Relaxed structures: YSc5InN7

In YSc5InN7, one Sc atom in 15 (site 2 of 5) was replaced by Ti, Mn or Pb. All runs used one cell of 42 atoms, in which the atoms and the lattice relaxed.

Ti substituting for Sc (site 2 of 5) in YSc5InN7 (R3m), 1 in 15, relaxed in r2SCAN:
42
Lattice="-4.8531 -2.8019 0.0016 -4.8517 2.7996 0.0008 -1.6131 -0.9313 -18.3695" pbc="T T T"
In -8.083 -0.933 -18.262
In -4.848 -0.932 -18.263
In -1.613 -0.931 -18.264
N -6.466 -1.866 -16.888
N -3.231 -1.866 -16.889
N -4.848 0.935 -16.889
Sc -3.232 0.001 -15.65
Sc -4.85 -2.8 -15.648
Sc -6.467 0 -15.649
N -8.084 -0.932 -14.347
N -4.848 -0.933 -14.348
N -1.612 -0.93 -14.348
Sc -6.47 -1.867 -13.068
Sc -3.233 -1.866 -13.069
Sc -4.85 0.932 -13.069
N -4.849 -2.799 -11.764
N -6.465 0.001 -11.762
N -3.231 0.002 -11.763
Sc -8.093 -0.931 -10.5
Sc -4.851 -0.942 -10.501
Sc -1.611 -0.93 -10.501
N -6.407 -1.903 -9.175
N -3.288 -1.898 -9.179
N -4.85 1.004 -9.176
Ti -4.851 -2.801 -7.954
Sc -6.468 0 -7.948
Sc -3.233 0 -7.949
N -4.851 -1 -6.715
N -8.143 -0.901 -6.714
N -1.565 -0.904 -6.711
Sc -6.461 -1.871 -5.402
Sc -3.237 -1.869 -5.403
Sc -4.85 0.941 -5.403
N -4.854 -2.802 -4.124
N -6.471 -0.002 -4.125
N -3.235 -0.001 -4.126
Y -8.084 -0.935 -2.66
Y -4.85 -0.932 -2.661
Y -1.616 -0.933 -2.66
N -6.47 -1.869 -1.245
N -3.236 -1.868 -1.247
N -4.852 0.933 -1.246

Ti substituting for Sc (site 2 of 5) in YSc5InN7 (R3m), 1 in 15, relaxed in PBEsol:
42
Lattice="-4.824 -2.7851 0.002 -4.8224 2.7824 0.001 -1.6022 -0.925 -18.239" pbc="T T T"
In -8.033 -0.927 -18.132
In -4.818 -0.926 -18.133
In -1.602 -0.925 -18.134
N -6.426 -1.855 -16.755
N -3.211 -1.854 -16.755
N -4.818 0.93 -16.756
Sc -4.821 -2.783 -15.531
Sc -6.428 0 -15.532
Sc -3.213 0.001 -15.533
N -8.035 -0.926 -14.239
N -4.818 -0.928 -14.24
N -1.601 -0.924 -14.24
Sc -6.43 -1.856 -12.971
Sc -3.214 -1.855 -12.972
Sc -4.821 0.927 -12.972
N -4.819 -2.782 -11.676
N -6.426 0.001 -11.675
N -3.21 0.002 -11.676
Sc -8.043 -0.926 -10.424
Sc -4.822 -0.935 -10.425
Sc -1.603 -0.925 -10.425
N -6.369 -1.891 -9.109
N -3.267 -1.886 -9.113
N -4.82 0.997 -9.11
Ti -4.821 -2.784 -7.899
Sc -6.429 0 -7.894
Sc -3.213 0 -7.895
N -4.821 -0.993 -6.671
N -8.092 -0.896 -6.67
N -1.556 -0.898 -6.668
Sc -6.423 -1.859 -5.369
Sc -3.216 -1.856 -5.371
Sc -4.82 0.934 -5.37
N -4.824 -2.785 -4.103
N -6.431 -0.002 -4.103
N -3.216 -0.001 -4.104
Y -8.034 -0.929 -2.646
Y -4.82 -0.926 -2.647
Y -1.605 -0.927 -2.647
N -6.431 -1.857 -1.245
N -3.216 -1.857 -1.248
N -4.822 0.927 -1.246

Mn substituting for Sc (site 2 of 5) in YSc5InN7 (R3m), 1 in 15, spin-polarized, relaxed in r2SCAN:
42
Lattice="-4.8454 -2.7975 -0.0231 -4.8603 2.8234 -0.0115 -1.6805 -0.9702 -18.3763" pbc="T T T"
In -4.91 -0.959 -18.284
In -1.675 -0.967 -18.273
In -8.146 -0.949 -18.296
N -6.527 -1.891 -16.917
N -3.292 -1.9 -16.904
N -4.916 0.914 -16.905
Sc -4.912 -2.836 -15.674
Sc -6.537 -0.02 -15.678
Sc -3.301 -0.03 -15.667
N -8.154 -0.956 -14.381
N -4.92 -0.963 -14.369
N -1.682 -0.971 -14.362
Sc -6.542 -1.894 -13.101
Sc -3.296 -1.903 -13.08
Sc -4.926 0.902 -13.089
N -4.927 -2.845 -11.789
N -6.549 -0.015 -11.802
N -3.302 -0.043 -11.791
Sc -8.17 -0.962 -10.517
Sc -4.933 -0.974 -10.505
Sc -1.662 -0.96 -10.509
N -6.546 -1.879 -9.265
N -4.915 0.892 -9.253
N -3.358 -1.939 -9.167
Mn -4.876 -2.815 -7.973
Sc -6.493 -0.008 -7.975
Sc -3.268 0.001 -7.963
N -8.058 -0.924 -6.679
N -4.844 -0.895 -6.667
N -1.543 -0.891 -6.744
Sc -3.235 -1.868 -5.42
Sc -6.435 -1.84 -5.446
Sc -4.826 0.968 -5.434
N -4.816 -2.78 -4.143
N -6.456 0.038 -4.13
N -3.21 0.011 -4.118
Y -8.068 -0.909 -2.689
Y -4.836 -0.912 -2.677
Y -1.601 -0.925 -2.674
N -6.456 -1.852 -1.271
N -3.222 -1.86 -1.26
N -4.847 0.955 -1.26

Mn substituting for Sc (site 2 of 5) in YSc5InN7 (R3m), 1 in 15, spin-polarized, relaxed in PBEsol (doubtful):
42
Lattice="-4.8179 -2.7816 -0.0006 -4.8179 2.7816 -0.0003 -1.6077 -0.9282 -18.1825" pbc="T T T"
In -8.032 -0.928 -18.084
In -4.82 -0.928 -18.083
In -1.607 -0.928 -18.083
N -6.426 -1.855 -16.705
N -3.214 -1.856 -16.705
N -4.82 0.926 -16.705
Sc -4.819 -2.782 -15.478
Sc -6.425 0 -15.482
Sc -3.213 -0.001 -15.482
N -8.032 -0.928 -14.188
N -4.82 -0.929 -14.188
N -1.607 -0.928 -14.188
Sc -6.43 -1.852 -12.917
Sc -3.208 -1.852 -12.917
Sc -4.819 0.92 -12.917
N -4.819 -2.782 -11.619
N -6.425 -0.001 -11.629
N -3.213 0 -11.628
Sc -8.049 -0.918 -10.364
Sc -4.819 -0.948 -10.363
Sc -1.591 -0.918 -10.364
N -6.369 -1.887 -9.073
N -3.267 -1.886 -9.074
N -4.819 0.991 -9.073
Mn -4.819 -2.782 -7.869
Sc -6.425 0 -7.873
Sc -3.212 -0.001 -7.873
N -4.818 -0.987 -6.662
N -8.082 -0.898 -6.662
N -1.555 -0.898 -6.661
Sc -6.409 -1.863 -5.386
Sc -3.227 -1.863 -5.384
Sc -4.818 0.944 -5.385
N -4.818 -2.782 -4.116
N -6.424 0 -4.106
N -3.213 0 -4.105
Y -8.028 -0.929 -2.657
Y -4.819 -0.925 -2.656
Y -1.609 -0.929 -2.655
N -6.423 -1.854 -1.254
N -3.212 -1.855 -1.254
N -4.817 0.928 -1.254

Pb substituting for Sc (site 2 of 5) in YSc5InN7 (R3m), 1 in 15, spin-polarized, relaxed in r2SCAN:
42
Lattice="-4.9028 -2.8306 0 -4.9028 2.8307 0 -1.6342 -0.9435 -18.5116" pbc="T T T"
In -8.172 -0.943 -18.394
In -4.903 -0.944 -18.394
In -1.634 -0.943 -18.393
N -6.537 -1.887 -17.024
N -3.268 -1.887 -17.024
N -4.903 0.943 -17.024
Sc -4.903 -2.831 -15.791
Sc -6.537 0 -15.797
Sc -3.269 0 -15.797
N -8.173 -0.942 -14.497
N -4.903 -0.946 -14.497
N -1.632 -0.942 -14.497
Sc -6.542 -1.884 -13.221
Sc -3.264 -1.884 -13.221
Sc -4.903 0.938 -13.221
N -4.903 -2.831 -11.9
N -6.537 0 -11.941
N -3.269 0 -11.941
Sc -8.166 -0.947 -10.652
Sc -4.903 -0.937 -10.652
Sc -1.64 -0.947 -10.652
N -6.653 -1.82 -9.377
N -3.152 -1.82 -9.377
N -4.903 0.809 -9.377
Pb -4.903 -2.831 -8.011
Sc -6.537 0 -8.014
Sc -3.268 0 -8.014
N -8.06 -1.008 -6.628
N -1.745 -1.008 -6.628
N -4.903 -0.815 -6.628
Sc -6.542 -1.884 -5.375
Sc -3.263 -1.884 -5.375
Sc -4.903 0.938 -5.375
N -4.903 -2.831 -4.101
N -6.537 0 -4.064
N -3.268 0 -4.064
Y -8.17 -0.944 -2.633
Y -4.903 -0.942 -2.633
Y -1.635 -0.944 -2.633
N -6.537 -1.887 -1.224
N -3.269 -1.887 -1.224
N -4.903 0.944 -1.224

Pb substituting for Sc (site 2 of 5) in YSc5InN7 (R3m), 1 in 15, spin-polarized, relaxed in PBEsol (doubtful):
42
Lattice="-4.8705 -2.812 -0.0002 -4.8701 2.8112 -0.0001 -1.624 -0.9376 -18.3678" pbc="T T T"
In -8.118 -0.938 -18.251
In -4.871 -0.938 -18.25
In -1.623 -0.937 -18.249
N -6.496 -1.876 -16.88
N -3.248 -1.876 -16.88
N -4.872 0.936 -16.88
Sc -4.871 -2.812 -15.66
Sc -6.494 -0.001 -15.665
Sc -3.248 -0.001 -15.665
N -8.119 -0.938 -14.376
N -4.871 -0.94 -14.376
N -1.623 -0.937 -14.376
Sc -6.499 -1.874 -13.113
Sc -3.245 -1.873 -13.114
Sc -4.872 0.932 -13.113
N -4.871 -2.812 -11.799
N -6.495 -0.001 -11.833
N -3.248 -0.001 -11.833
Sc -8.112 -0.941 -10.57
Sc -4.871 -0.932 -10.57
Sc -1.63 -0.941 -10.571
N -6.597 -1.818 -9.287
N -3.145 -1.816 -9.287
N -4.872 0.819 -9.287
Pb -4.871 -2.812 -7.952
Sc -6.494 -0.001 -7.955
Sc -3.247 0 -7.955
N -8.02 -0.993 -6.595
N -1.721 -0.994 -6.596
N -4.87 -0.826 -6.595
Sc -6.498 -1.871 -5.34
Sc -3.241 -1.871 -5.339
Sc -4.869 0.932 -5.34
N -4.87 -2.812 -4.083
N -6.494 -0.001 -4.051
N -3.247 0 -4.051
Y -8.116 -0.938 -2.619
Y -4.87 -0.937 -2.619
Y -1.623 -0.937 -2.618
N -6.493 -1.874 -1.229
N -3.246 -1.874 -1.228
N -4.869 0.938 -1.229
